Relaxed structures from a DFT study of H on O's site in Y2O3 (Ia-3)

They can include metastable forms and reference structures, such as a clean host or a free molecule. Learned potentials proposed many of the starting structures, and made any amorphous part.

A periodic cell (HO95Y64, charge -2, atomic moments summing to 0.6 μB), relaxed in r2SCAN:
160
Lattice="-10.6087 -10.6087 0 -10.6087 0 -10.6087 0 -10.6087 -10.6087" pbc="T T T"
O -12.078 -11.983 -20.191
O -14.868 -14.417 -19.837
O -17.277 -16.952 -19.732
Y -13.594 -15.911 -18.567
Y -12.923 -10.618 -18.582
Y -15.907 -13.255 -18.222
Y -10.599 -7.955 -18.228
O -17.27 -14.861 -17.411
O -14.547 -11.647 -17.411
O -9.235 -9.544 -17.359
O -16.927 -19.736 -17.292
O -14.84 -17.408 -17.295
O -11.687 -12.112 -17.295
O -19.686 -17.291 -17.069
O -12.134 -9.237 -17.066
O -14.401 -14.532 -16.974
Y -15.913 -21.201 -15.912
Y -13.244 -18.213 -15.91
Y -15.882 -15.903 -15.913
Y -18.552 -13.59 -15.906
Y -13.261 -12.927 -15.912
Y -10.682 -10.552 -15.861
Y -7.978 -8.212 -15.865
Y -10.478 -5.407 -15.799
O -14.396 -19.838 -14.871
O -17.255 -17.299 -14.899
O -12.095 -14.561 -14.876
O -9.126 -11.973 -14.855
O -14.504 -9.22 -14.897
O -11.625 -17.408 -14.532
O -16.941 -14.431 -14.543
O -14.874 -12.092 -14.543
H -9.157 -6.819 -14.493
O -11.73 -6.69 -14.479
O -14.483 -16.95 -14.419
O -9.217 -14.868 -14.419
O -19.807 -14.756 -14.386
O -12.003 -11.755 -14.409
O -6.654 -9.569 -14.395
Y -15.885 -18.56 -13.608
Y -10.599 -13.261 -13.598
Y -18.287 -16.015 -13.33
Y -12.899 -15.908 -13.257
Y -8.277 -10.624 -13.266
Y -2.987 -10.606 -13.26
Y -13.524 -10.533 -13.316
Y -12.922 -5.274 -13.252
Y -10.595 -7.931 -13.021
Y -10.595 -18.559 -12.912
Y -15.906 -13.264 -12.923
Y -5.295 -13.254 -12.912
O -11.972 -20.171 -12.111
O -9.221 -16.943 -12.11
O -14.523 -14.87 -12.1
O -6.66 -11.657 -12.089
O -17.279 -11.648 -12.102
O -11.645 -14.417 -11.979
O -20.156 -12.089 -11.978
O -9.551 -12.109 -11.972
O -11.983 -9.57 -12.007
O -14.857 -9.095 -11.991
O -4.239 -9.115 -11.983
O -6.342 -6.818 -11.988
O -9.221 -6.302 -11.983
O -11.649 -3.785 -11.965
O -12.091 -17.289 -11.651
O -17.405 -14.542 -11.657
O -14.396 -11.975 -11.659
O -9.102 -9.222 -11.693
O -6.795 -14.532 -11.646
O -3.798 -11.976 -11.643
O -12.109 -6.659 -11.636
Y -7.945 -18.214 -10.607
Y -15.921 -15.907 -10.621
Y -10.601 -15.907 -10.606
Y -13.257 -13.593 -10.605
Y -18.546 -12.924 -10.607
Y -7.949 -12.911 -10.601
Y -21.199 -10.602 -10.605
Y -15.885 -10.607 -10.619
Y -10.595 -10.59 -10.613
Y -5.3 -10.594 -10.609
Y -13.231 -8.295 -10.61
Y -2.641 -8.296 -10.607
Y -7.97 -7.603 -10.609
Y -15.903 -5.305 -10.606
Y -10.61 -5.306 -10.592
Y -13.252 -2.987 -10.596
O -9.113 -14.525 -9.572
O -17.4 -9.226 -9.563
O -6.792 -9.226 -9.564
O -14.416 -6.674 -9.56
O -3.795 -6.678 -9.559
O -12.086 -11.989 -9.549
O -9.107 -3.911 -9.54
O -9.562 -17.403 -9.264
O -1.031 -9.11 -9.263
O -14.859 -14.423 -9.223
O -16.944 -12.095 -9.224
O -6.335 -12.094 -9.23
O -11.633 -9.112 -9.198
O -9.561 -6.79 -9.191
O -11.975 -14.873 -9.107
O -9.216 -11.656 -9.099
O -14.522 -9.563 -9.111
O -3.925 -9.558 -9.123
O -6.674 -6.341 -9.109
O -11.985 -4.237 -9.09
O -9.219 -1.028 -9.107
Y -10.594 -13.271 -8.279
Y -15.909 -7.959 -8.29
Y -5.288 -7.944 -8.29
Y -10.599 -2.631 -8.283
Y -8.283 -15.901 -7.967
Y -12.905 -10.606 -7.954
Y -7.604 -10.6 -7.959
Y -18.223 -10.586 -7.922
Y -8.292 -5.295 -7.949
Y -2.963 -5.325 -7.921
Y -10.598 -7.952 -7.598
Y -5.293 -2.65 -7.609
O -14.521 -11.654 -6.795
O -9.221 -9.56 -6.793
O -1.341 -6.355 -6.756
O -11.972 -6.34 -6.794
O -6.674 -4.254 -6.788
O -9.536 -14.426 -6.664
O -11.637 -12.095 -6.676
O -6.352 -9.105 -6.684
O -4.244 -6.805 -6.668
O -9.556 -3.803 -6.671
O -6.803 -11.98 -6.36
O -12.094 -9.227 -6.339
O -9.101 -6.675 -6.334
O -3.8 -3.926 -6.34
O -6.785 -1.379 -6.337
Y -13.238 -12.925 -5.297
Y -10.599 -10.6 -5.3
Y -5.311 -10.611 -5.299
Y -7.95 -8.297 -5.299
Y -10.596 -5.299 -5.299
Y -5.281 -5.317 -5.301
Y -7.956 -2.978 -5.298
Y -2.572 -7.67 -5.232
O -9.101 -11.951 -4.265
O -6.8 -6.676 -4.262
O -1.46 -3.901 -4.246
O -9.564 -9.103 -3.922
O -6.341 -3.801 -3.922
O -4.244 -1.497 -3.92
O -11.978 -11.629 -3.813
O -6.701 -9.561 -3.809
O -3.944 -6.336 -3.785
Y -10.604 -13.243 -2.987
Y -5.303 -7.955 -2.999
Y -7.6 -5.297 -2.654
Y -8.293 -10.603 -2.646
O -3.934 -4.236 -1.475
O -6.345 -6.787 -1.378
O -9.101 -9.219 -1.045

A periodic cell (HO95Y64, atomic moments summing to 0.5 μB), relaxed in r2SCAN:
160
Lattice="-10.6087 -10.6087 0 -10.6087 0 -10.6087 0 -10.6087 -10.6087" pbc="T T T"
O -12.101 -11.985 -20.173
O -14.869 -14.424 -19.843
O -17.278 -16.959 -19.727
Y -13.595 -15.919 -18.568
Y -12.931 -10.611 -18.577
Y -15.911 -13.263 -18.224
Y -10.602 -7.961 -18.218
O -17.275 -14.869 -17.409
O -14.536 -11.652 -17.402
O -16.939 -19.712 -17.285
O -14.846 -17.406 -17.296
O -11.673 -12.131 -17.3
O -9.225 -9.562 -17.309
O -19.693 -17.303 -17.011
O -14.397 -14.529 -16.975
O -12.096 -9.258 -16.952
Y -10.651 -10.705 -15.978
Y -13.25 -18.221 -15.91
Y -15.873 -15.894 -15.912
Y -10.605 -15.911 -15.907
Y -18.558 -13.607 -15.909
Y -13.281 -12.931 -15.9
Y -15.916 -10.614 -15.906
Y -7.923 -8.219 -15.897
Y -10.548 -5.367 -15.857
O -14.424 -19.843 -14.867
O -17.287 -17.29 -14.927
O -12.1 -14.537 -14.861
O -9.112 -11.955 -14.864
O -14.424 -9.239 -14.868
O -11.635 -17.408 -14.53
O -16.953 -14.432 -14.535
O -14.875 -12.11 -14.528
H -9.671 -9.262 -14.529
O -11.694 -6.838 -14.524
O -14.502 -16.96 -14.413
O -9.225 -14.856 -14.411
O -19.828 -14.836 -14.407
O -11.988 -11.666 -14.426
O -6.731 -9.558 -14.426
Y -15.898 -18.562 -13.608
Y -10.609 -13.266 -13.594
Y -18.253 -15.985 -13.306
Y -12.907 -15.918 -13.252
Y -13.596 -10.606 -13.256
Y -2.994 -10.614 -13.26
Y -12.918 -5.306 -13.259
Y -8.253 -10.656 -13.216
Y -10.601 -18.568 -12.912
Y -15.924 -13.278 -12.912
Y -5.291 -13.274 -12.916
Y -10.557 -7.868 -12.908
O -11.984 -20.176 -12.1
O -9.225 -16.955 -12.101
O -14.53 -14.873 -12.098
O -17.289 -11.657 -12.094
O -6.67 -11.665 -12.095
O -11.97 -9.563 -12.11
O -11.645 -14.418 -11.979
O -20.17 -12.104 -11.975
O -9.549 -12.112 -11.978
O -14.862 -9.117 -11.985
O -4.255 -9.121 -11.985
O -6.343 -6.807 -11.994
O -9.223 -6.287 -11.991
O -11.654 -3.809 -11.976
O -17.417 -14.548 -11.654
O -9.101 -9.219 -11.711
O -12.077 -6.679 -11.651
O -12.094 -17.294 -11.646
O -6.79 -14.539 -11.646
O -14.417 -11.989 -11.647
O -3.809 -11.99 -11.649
Y -7.949 -18.224 -10.607
Y -15.918 -15.911 -10.616
Y -10.605 -15.919 -10.601
Y -13.26 -13.608 -10.603
Y -18.557 -12.924 -10.604
Y -7.95 -12.93 -10.59
Y -21.212 -10.609 -10.607
Y -15.909 -10.611 -10.605
Y -10.606 -10.604 -10.618
Y -5.296 -10.606 -10.603
Y -13.242 -8.305 -10.617
Y -2.648 -8.298 -10.608
Y -7.951 -7.602 -10.601
Y -15.904 -5.313 -10.609
Y -10.611 -5.292 -10.575
Y -13.258 -2.998 -10.606
O -9.114 -14.537 -9.564
O -12.091 -11.988 -9.567
O -17.402 -9.231 -9.553
O -6.799 -9.234 -9.566
O -14.402 -6.685 -9.576
O -3.808 -6.683 -9.562
O -9.111 -3.916 -9.539
O -9.561 -17.417 -9.238
O -14.867 -14.423 -9.225
O -16.956 -12.096 -9.218
O -6.341 -12.101 -9.229
O -11.637 -9.119 -9.23
O -1.043 -9.118 -9.225
O -9.561 -6.799 -9.202
O -11.982 -14.873 -9.109
O -9.226 -11.654 -9.113
O -14.522 -9.569 -9.118
O -3.928 -9.565 -9.116
O -6.681 -6.345 -9.112
O -11.989 -4.245 -9.096
O -9.23 -1.024 -9.094
Y -10.603 -13.271 -8.286
Y -15.896 -7.956 -8.301
Y -5.305 -7.952 -8.3
Y -10.601 -2.655 -8.304
Y -8.286 -15.908 -7.962
Y -12.908 -10.612 -7.955
Y -7.612 -10.608 -7.952
Y -18.218 -10.598 -7.936
Y -8.297 -5.305 -7.943
Y -2.982 -5.312 -7.947
Y -10.601 -7.96 -7.602
Y -5.297 -2.655 -7.609
O -14.529 -11.655 -6.792
O -9.226 -9.569 -6.789
O -1.361 -6.37 -6.784
O -11.975 -6.346 -6.793
O -6.681 -4.257 -6.787
O -9.555 -14.439 -6.67
O -11.647 -12.106 -6.678
O -6.344 -9.116 -6.68
O -4.261 -6.8 -6.683
O -9.562 -3.799 -6.669
O -6.796 -11.987 -6.35
O -12.098 -9.236 -6.342
O -9.11 -6.681 -6.331
O -3.806 -3.931 -6.344
O -6.793 -1.375 -6.341
Y -13.247 -12.933 -5.3
Y -10.603 -10.616 -5.298
Y -7.954 -8.305 -5.297
Y -2.658 -7.626 -5.303
Y -5.299 -5.309 -5.301
Y -7.948 -2.993 -5.297
Y -5.303 0.001 -5.304
O -9.108 -11.982 -4.256
O -6.797 -6.684 -4.258
O -1.477 -3.948 -4.253
O -9.564 -9.12 -3.92
O -6.343 -3.813 -3.923
O -4.258 -1.498 -3.924
O -11.985 -11.658 -3.808
O -6.683 -9.569 -3.805
O -3.932 -6.35 -3.808
Y -10.604 -13.266 -2.989
Y -5.303 -7.961 -2.993
Y -8.297 -10.613 -2.646
Y -7.607 -5.306 -2.648
O -3.921 -4.265 -1.495
O -6.343 -6.801 -1.378
O -9.11 -9.232 -1.038

A periodic cell (HO47Y32, charge -2, atomic moments summing to 0.6 μB), relaxed in r2SCAN:
80
Lattice="0 0 -10.6087 0 10.6087 0 10.6087 0 0" pbc="T T T"
Y 5.321 0.024 -10.594
Y 7.933 2.304 -10.58
Y 2.658 8.295 -10.594
O 3.776 1.402 -9.577
O 6.775 3.945 -9.579
O 1.496 6.672 -9.565
O 9.122 9.225 -9.583
O 6.354 6.805 -9.261
O 9.577 1.486 -9.24
O 1.044 3.794 -9.239
O 3.903 4.324 -9.244
O 4.27 9.125 -9.237
O 6.668 1.064 -9.104
O 9.235 6.346 -9.124
O 1.371 9.562 -9.119
Y 5.221 2.723 -8.258
Y 0.015 7.943 -8.291
Y 7.624 5.283 -7.961
Y 2.989 10.601 -7.963
Y 8.264 10.599 -7.977
Y 2.361 5.253 -7.895
Y 10.595 2.66 -7.615
Y 5.3 7.949 -7.635
O 1.379 1.079 -6.757
O 9.239 4.273 -6.793
O 3.923 6.407 -6.801
O 6.664 9.528 -6.798
O 4.327 1.352 -6.721
O 6.443 3.759 -6.699
O 1.055 6.822 -6.675
O 9.542 9.128 -6.691
O 9.08 1.381 -6.447
O 6.792 6.647 -6.382
O 3.777 9.204 -6.435
O 1.399 3.935 -6.316
Y 2.81 2.418 -5.488
Y 5.255 5.21 -5.392
Y 10.496 0.039 -5.293
Y 0.003 5.345 -5.313
Y 7.939 8.269 -5.321
Y 8.007 2.937 -5.249
Y 2.717 7.684 -5.227
Y 5.213 10.501 -5.236
O 6.702 1.355 -4.288
O 9.103 6.682 -4.266
O 1.367 9.303 -4.305
O 3.803 3.926 -4.214
H 1.165 1.579 -3.981
O 3.866 1.131 -3.85
O 9.61 3.892 -3.915
O 4.315 6.683 -3.945
O 6.426 9.095 -3.926
O 6.696 4.225 -3.824
O 1.389 6.39 -3.802
O 9.201 9.491 -3.817
Y 5.292 2.653 -3.01
Y 10.594 7.964 -3.006
Y 7.66 0.054 -2.712
Y 2.995 5.305 -2.667
Y 8.282 5.318 -2.674
Y 2.417 10.501 -2.723
Y 5.235 8.028 -2.385
Y 10.509 2.616 -2.322
O 1.353 4.263 -1.512
O 6.677 6.374 -1.534
O 9.205 1.018 -1.397
O 6.348 1.518 -1.383
O 4.257 3.82 -1.401
O 9.562 6.79 -1.382
O 1.062 9.088 -1.388
O 3.92 9.624 -1.391
O 1.478 1.367 -1.164
O 9.101 3.908 -1.053
O 3.8 6.712 -1.071
O 6.794 9.261 -1.054
Y 2.637 2.999 -0.054
Y 0.015 5.302 -0.004
Y 5.308 5.327 -0.05
Y 7.939 7.629 -0.037
Y 0.017 10.606 -0.016

A periodic cell (HO47Y32, charge +1), relaxed in HSE06:
80
Lattice="0 0 -10.6087 0 10.6087 0 10.6087 0 0" pbc="T T T"
Y 7.944 2.299 -10.604
Y 0.004 5.32 -10.595
Y 2.662 8.286 -10.595
Y 5.312 10.603 -10.606
O 3.803 1.375 -9.577
O 6.798 3.924 -9.572
O 1.492 6.686 -9.56
O 9.123 9.231 -9.576
O 9.571 1.485 -9.233
O 1.046 3.805 -9.233
O 6.349 6.792 -9.233
O 4.257 9.12 -9.228
O 6.683 1.043 -9.128
O 3.922 4.257 -9.129
O 9.23 6.349 -9.12
O 1.377 9.576 -9.117
Y 5.313 2.662 -8.325
Y 0.001 7.946 -8.318
Y 2.311 5.305 -7.961
Y 7.613 5.302 -7.96
Y 3 10.6 -7.965
Y 8.288 10.604 -7.979
Y 0.001 2.651 -7.605
Y 5.304 7.951 -7.617
O 9.232 4.248 -6.791
O 3.922 6.35 -6.793
O 6.682 9.562 -6.795
O 1.391 1.047 -6.725
O 4.274 1.5 -6.704
O 6.348 3.81 -6.689
O 1.043 6.799 -6.685
O 9.556 9.101 -6.696
O 1.501 3.92 -6.351
O 6.794 6.681 -6.354
O 3.812 9.232 -6.355
O 9.125 1.355 -6.35
Y 2.743 2.338 -5.384
Y 10.568 10.518 -5.385
Y 7.953 2.987 -5.309
Y 0.006 5.307 -5.309
Y 5.314 5.313 -5.307
Y 2.657 7.613 -5.31
Y 7.934 8.286 -5.304
Y 5.306 10.595 -5.312
O 6.77 1.376 -4.264
O 3.822 3.931 -4.273
O 9.117 6.676 -4.26
O 1.489 9.281 -4.257
H 1.03 1.519 -3.941
O 9.599 3.776 -3.923
O 4.26 6.799 -3.926
O 6.344 9.119 -3.928
O 3.859 1.066 -3.841
O 6.697 4.252 -3.818
O 1.38 6.37 -3.818
O 9.231 9.569 -3.833
Y 5.3 2.659 -2.999
Y 10.605 7.956 -2.993
Y 7.605 0.003 -2.658
Y 2.997 5.314 -2.657
Y 8.299 5.312 -2.656
Y 2.359 10.549 -2.613
Y 5.317 7.942 -2.306
Y 10.557 2.71 -2.235
O 9.227 1.055 -1.496
O 1.369 4.27 -1.488
O 6.691 6.343 -1.498
O 3.931 9.555 -1.493
O 6.342 1.487 -1.385
O 4.254 3.82 -1.39
O 9.565 6.795 -1.383
O 1.062 9.107 -1.373
O 1.486 1.386 -1.14
O 6.797 9.228 -1.052
O 9.124 3.924 -1.04
O 3.817 6.684 -1.049
Y 2.658 3 -0.013
Y 5.305 5.305 -0.005
Y 7.955 7.608 -0.003
Y 10.606 10.603 -0.009

A periodic cell (HO47Y32, charge -1), relaxed in HSE06:
80
Lattice="0 0 -10.6087 0 10.6087 0 10.6087 0 0" pbc="T T T"
Y 2.644 2.987 -10.599
Y 10.6 5.284 -10.584
Y 7.95 7.591 -10.603
Y 2.656 8.264 -10.601
O 3.811 1.356 -9.557
O 6.801 3.904 -9.563
O 9.127 9.207 -9.576
O 1.482 6.675 -9.545
O 9.57 1.466 -9.231
O 1.033 3.788 -9.218
O 6.343 6.766 -9.228
O 4.262 9.096 -9.223
O 6.683 1.02 -9.124
O 3.929 4.235 -9.121
O 9.221 6.338 -9.098
O 1.38 9.55 -9.104
Y 5.31 2.631 -8.295
Y 0.001 7.925 -8.285
Y 2.309 5.29 -7.958
Y 8.291 10.575 -7.97
Y 7.629 5.272 -7.942
Y 3 10.599 -7.935
Y 0.004 2.625 -7.599
Y 5.307 7.934 -7.611
O 1.375 1.019 -6.754
O 9.253 4.221 -6.763
O 3.934 6.336 -6.798
O 6.676 9.54 -6.792
O 4.271 1.468 -6.683
O 6.371 3.789 -6.687
O 1.055 6.757 -6.659
O 9.537 9.073 -6.695
O 9.092 1.329 -6.385
O 1.526 3.893 -6.441
O 6.808 6.661 -6.361
O 3.812 9.207 -6.346
Y 2.626 2.371 -5.26
Y 7.977 2.96 -5.291
Y 5.33 5.287 -5.301
Y 2.65 7.595 -5.3
Y 7.959 8.255 -5.298
Y 5.291 10.592 -5.303
Y 10.581 10.562 -5.326
Y 0.113 5.162 -5.189
O 6.782 1.347 -4.258
O 3.944 3.893 -4.303
O 1.484 9.242 -4.267
O 9.142 6.642 -4.248
O 9.47 3.804 -3.887
O 4.253 6.757 -3.929
O 6.338 9.084 -3.922
O 3.897 1.03 -3.802
H 1.452 3.751 -3.842
O 6.693 4.244 -3.808
O 1.394 6.42 -3.786
O 9.208 9.509 -3.828
Y 5.318 2.632 -3.004
Y 10.599 7.942 -2.991
Y 2.929 5.18 -2.725
Y 7.633 10.593 -2.656
Y 8.294 5.289 -2.648
Y 2.322 10.556 -2.637
Y 0.058 2.708 -2.362
Y 5.29 7.908 -2.306
O 9.228 1.027 -1.473
O 6.673 6.328 -1.482
O 3.932 9.525 -1.479
O 6.355 1.462 -1.378
O 4.25 3.773 -1.39
O 1.384 4.288 -1.369
O 9.554 6.786 -1.364
O 1.056 9.093 -1.365
O 1.504 1.375 -1.091
O 9.122 3.916 -1.034
O 3.797 6.643 -1.048
O 6.796 9.207 -1.044
Y 7.974 2.286 -0.012
Y 5.289 5.279 -0.012
Y 0.002 10.601 -0.015
Y 5.306 10.587 0

A periodic cell (HO47Y32, charge -2, net moment 1 μB), relaxed in HSE06:
80
Lattice="0 0 -10.6087 0 10.6087 0 10.6087 0 0" pbc="T T T"
Y 2.637 2.985 -10.6
Y 5.282 5.274 -10.605
Y 10.584 5.284 -10.601
Y 7.946 7.577 -10.601
O 3.808 1.351 -9.565
O 1.487 6.674 -9.556
O 9.127 9.203 -9.571
O 6.791 3.89 -9.55
O 9.57 1.461 -9.234
O 1.025 3.788 -9.224
O 6.332 6.766 -9.224
O 4.257 9.094 -9.233
O 6.677 1.01 -9.119
O 3.92 4.221 -9.108
O 9.224 6.336 -9.105
O 1.378 9.551 -9.112
Y 5.31 2.634 -8.283
Y 10.606 7.924 -8.281
Y 2.319 5.296 -7.957
Y 8.283 10.554 -7.958
Y 7.628 5.266 -7.943
Y 2.992 10.599 -7.944
Y 0.001 2.622 -7.602
Y 5.307 7.933 -7.616
O 1.367 1.013 -6.758
O 9.261 4.212 -6.773
O 3.944 6.35 -6.79
O 6.661 9.54 -6.782
O 4.248 1.487 -6.692
O 6.384 3.796 -6.673
O 1.068 6.754 -6.673
O 9.532 9.062 -6.688
O 1.536 3.889 -6.457
O 9.085 1.32 -6.394
O 6.822 6.67 -6.435
O 3.799 9.221 -6.357
Y 5.284 0.002 -5.311
Y 2.629 2.389 -5.26
Y 7.98 2.954 -5.286
Y 2.65 7.598 -5.307
Y 10.562 10.551 -5.33
Y 0.125 5.165 -5.19
Y 5.406 5.362 -5.221
Y 7.888 8.199 -5.213
O 6.778 1.356 -4.268
O 3.956 3.915 -4.298
O 9.256 6.649 -4.313
O 1.479 9.249 -4.271
O 9.466 3.832 -3.893
O 4.184 6.773 -3.921
O 6.279 9.201 -3.913
O 3.878 1.049 -3.812
H 1.456 3.751 -3.848
O 6.702 4.167 -3.79
O 1.403 6.419 -3.786
O 9.189 9.503 -3.818
Y 5.313 2.631 -3.003
Y 10.603 7.943 -3.006
Y 2.926 5.184 -2.728
Y 8.24 5.378 -2.725
Y 7.62 10.6 -2.662
Y 2.323 10.559 -2.64
Y 0.034 2.723 -2.37
Y 5.374 7.845 -2.365
O 9.223 1.036 -1.47
O 3.937 9.527 -1.496
O 6.35 1.458 -1.374
O 4.239 3.763 -1.382
O 1.376 4.286 -1.373
O 6.682 6.275 -1.378
O 9.552 6.8 -1.382
O 1.063 9.096 -1.37
O 1.496 1.377 -1.09
O 3.808 6.633 -1.053
O 9.112 3.921 -1.035
O 6.808 9.195 -1.046
Y 7.972 2.292 -0.013
Y 2.672 8.258 -0.016
Y 5.304 10.572 -0.015
Y 10.602 10.596 -0.021

A periodic cell (HO47Y32, net moment 1 μB), relaxed in HSE06:
80
Lattice="0 0 -10.6087 0 10.6087 0 10.6087 0 0" pbc="T T T"
Y 10.603 5.316 -10.58
Y 2.657 8.287 -10.601
O 3.808 1.38 -9.568
O 6.805 3.924 -9.583
O 9.121 9.236 -9.578
O 1.487 6.699 -9.548
O 9.57 1.489 -9.235
O 1.043 3.807 -9.217
O 6.343 6.792 -9.24
O 4.257 9.127 -9.23
O 6.687 1.046 -9.134
O 3.929 4.262 -9.132
O 9.222 6.367 -9.107
O 1.375 9.586 -9.107
Y 5.31 2.661 -8.315
Y 0.004 7.948 -8.306
Y 2.314 5.313 -7.961
Y 7.622 5.298 -7.963
Y 8.289 10.606 -7.98
Y 2.998 0.013 -7.946
Y 0.005 2.649 -7.605
Y 5.306 7.958 -7.623
O 9.246 4.241 -6.787
O 3.934 6.36 -6.803
O 6.679 9.567 -6.799
O 1.381 1.049 -6.71
O 4.27 1.508 -6.689
O 6.365 3.817 -6.702
O 1.049 6.791 -6.673
O 9.544 9.094 -6.699
O 9.119 1.35 -6.354
O 1.519 3.92 -6.4
O 6.811 6.691 -6.373
O 3.811 9.235 -6.357
Y 10.568 10.514 -5.376
Y 5.293 0 -5.314
Y 2.676 2.384 -5.295
Y 7.953 2.988 -5.312
Y 0.057 5.244 -5.251
Y 5.337 5.322 -5.314
Y 2.659 7.612 -5.307
Y 7.941 8.281 -5.301
O 6.775 1.371 -4.267
O 3.927 3.928 -4.332
O 9.127 6.667 -4.255
O 1.492 9.268 -4.263
H 0.918 1.35 -3.908
O 9.526 3.779 -3.923
O 4.259 6.786 -3.935
O 6.338 9.11 -3.931
O 3.866 1.051 -3.828
O 6.703 4.259 -3.817
O 1.386 6.402 -3.807
O 9.222 9.55 -3.834
Y 5.31 2.655 -3.015
Y 10.604 7.954 -2.993
Y 7.614 0.002 -2.659
Y 2.958 5.227 -2.711
Y 8.301 5.305 -2.655
Y 2.342 10.563 -2.618
Y 0.048 2.752 -2.304
Y 5.294 7.931 -2.312
O 9.238 1.05 -1.507
O 6.684 6.347 -1.499
O 3.924 9.557 -1.492
O 6.352 1.487 -1.39
O 4.257 3.805 -1.401
O 1.38 4.328 -1.387
O 9.559 6.804 -1.374
O 1.056 9.113 -1.372
O 1.497 1.395 -1.114
O 3.804 6.675 -1.052
O 6.788 9.228 -1.051
O 9.141 3.932 -1.049
Y 5.309 0.003 -0.003
Y 10.604 0.009 -0.021
Y 7.969 2.305 -0.021
Y 2.655 3.013 -0.003
Y 5.296 5.304 -0.02
Y 7.95 7.614 -0.004

A periodic cell (HO47Y32, charge -3, net moment 2 μB), relaxed in HSE06:
80
Lattice="0 0 -10.6087 0 10.6087 0 10.6087 0 0" pbc="T T T"
Y 10.589 0.004 -10.606
Y 0.01 5.296 -10.574
Y 2.661 8.287 -10.598
O 6.824 3.947 -9.557
O 3.785 1.402 -9.486
O 1.485 6.704 -9.53
O 9.113 9.22 -9.539
O 9.562 1.488 -9.219
O 1.039 3.804 -9.225
O 6.368 6.814 -9.223
O 4.245 9.149 -9.235
O 6.666 1.069 -9.148
O 3.948 4.267 -9.146
O 9.232 6.369 -9.078
O 1.368 9.574 -9.069
Y 5.31 2.665 -8.291
Y 0.007 7.959 -8.26
Y 8.271 0.002 -7.98
Y 2.331 5.295 -7.979
Y 2.983 0.031 -7.922
Y 7.646 5.286 -7.932
Y 0.011 2.651 -7.611
Y 5.304 7.963 -7.634
O 9.271 4.24 -6.756
O 3.954 6.355 -6.811
O 6.681 9.54 -6.824
O 1.351 1.067 -6.686
O 4.284 1.497 -6.703
O 6.395 3.808 -6.682
O 1.077 6.799 -6.662
O 9.537 9.117 -6.668
O 9.061 1.365 -6.442
O 1.543 3.931 -6.44
O 6.829 6.684 -6.369
O 3.814 9.222 -6.377
Y 5.298 0.003 -5.34
Y 10.518 0.011 -5.255
Y 5.371 5.296 -5.291
Y 2.659 7.644 -5.287
Y 7.967 8.273 -5.293
Y 2.625 2.386 -5.225
Y 8.01 2.943 -5.211
Y 0.103 5.226 -5.217
O 3.967 3.906 -4.38
O 6.704 1.374 -4.28
O 9.148 6.682 -4.246
O 1.49 9.276 -4.243
O 3.882 0.942 -3.95
H 1.074 1.308 -3.865
O 9.514 3.909 -3.876
O 4.274 6.78 -3.939
O 6.354 9.104 -3.949
O 6.708 4.271 -3.783
O 1.412 6.432 -3.8
O 9.215 9.473 -3.797
Y 5.196 2.566 -2.96
Y 0.037 7.979 -2.978
Y 7.673 0.065 -2.699
Y 2.945 5.169 -2.746
Y 8.305 5.325 -2.643
Y 2.409 0.103 -2.535
Y 0.04 2.71 -2.371
Y 5.302 7.946 -2.313
O 6.696 6.387 -1.476
O 3.923 9.482 -1.496
O 9.215 1.004 -1.416
O 6.438 1.528 -1.404
O 4.342 3.934 -1.414
O 1.395 4.376 -1.367
O 9.569 6.826 -1.348
O 1.067 9.131 -1.339
O 6.791 9.259 -1.063
O 1.357 1.407 -0.99
O 9.142 3.937 -1.039
O 3.815 6.694 -1.02
Y 5.231 0.102 -0.096
Y 2.72 2.955 -0.13
Y 7.986 2.311 -0.012
Y 5.302 5.335 -0.012
Y 7.95 7.644 0.001

A periodic cell (HO47Y32, charge -1, net moment 2 μB), relaxed in HSE06:
80
Lattice="0 0 -10.6087 0 10.6087 0 10.6087 0 0" pbc="T T T"
Y 10.603 5.303 -10.601
Y 2.659 8.281 -10.598
O 3.794 1.378 -9.573
O 6.8 3.926 -9.572
O 1.479 6.697 -9.553
O 9.129 9.223 -9.572
O 9.581 1.489 -9.244
O 1.042 3.806 -9.237
O 6.342 6.791 -9.237
O 4.257 9.126 -9.229
O 6.675 1.045 -9.139
O 3.927 4.258 -9.138
O 9.223 6.357 -9.102
O 1.379 9.576 -9.101
Y 5.308 2.657 -8.305
Y 10.605 7.958 -8.283
Y 2.317 5.313 -7.97
Y 8.284 10.6 -7.982
Y 2.983 0.015 -7.938
Y 7.626 5.287 -7.945
Y 0.001 2.65 -7.615
Y 5.304 7.956 -7.622
O 9.255 4.242 -6.777
O 3.935 6.358 -6.806
O 6.667 9.561 -6.808
O 1.362 1.066 -6.71
O 4.25 1.504 -6.694
O 6.371 3.803 -6.691
O 1.06 6.798 -6.679
O 9.534 9.123 -6.679
O 9.078 1.366 -6.452
O 1.533 3.93 -6.428
O 6.808 6.683 -6.371
O 3.801 9.233 -6.36
Y 5.288 0.002 -5.319
Y 10.514 0.022 -5.274
Y 2.646 2.372 -5.276
Y 8.017 2.944 -5.256
Y 0.071 5.246 -5.254
Y 5.339 5.305 -5.314
Y 2.649 7.625 -5.307
Y 7.952 8.28 -5.305
O 6.719 1.379 -4.292
O 3.916 3.926 -4.325
O 9.132 6.675 -4.265
O 1.479 9.265 -4.245
H 1.134 1.341 -3.928
O 9.528 3.895 -3.898
O 4.263 6.792 -3.936
O 6.336 9.121 -3.938
O 3.885 1.046 -3.82
O 6.699 4.26 -3.807
O 1.397 6.411 -3.812
O 9.206 9.479 -3.809
Y 5.306 2.654 -3.019
Y 10.606 7.95 -2.994
Y 7.661 0.052 -2.704
Y 2.949 5.227 -2.715
Y 8.301 5.319 -2.661
Y 2.339 10.565 -2.63
Y 10.588 2.682 -2.375
Y 5.306 7.947 -2.314
O 6.677 6.359 -1.492
O 3.929 9.551 -1.492
O 9.226 1.022 -1.429
O 6.352 1.496 -1.395
O 4.251 3.808 -1.402
O 1.369 4.313 -1.416
O 9.555 6.8 -1.369
O 1.065 9.104 -1.363
O 1.484 1.385 -1.123
O 9.126 3.916 -1.058
O 3.804 6.673 -1.053
O 6.802 9.239 -1.053
Y 5.312 0.002 -0.014
Y 10.606 0.002 -0.012
Y 7.969 2.299 -0.013
Y 2.637 3.008 -0.028
Y 5.296 5.303 -0.02
Y 7.951 7.618 -0.002
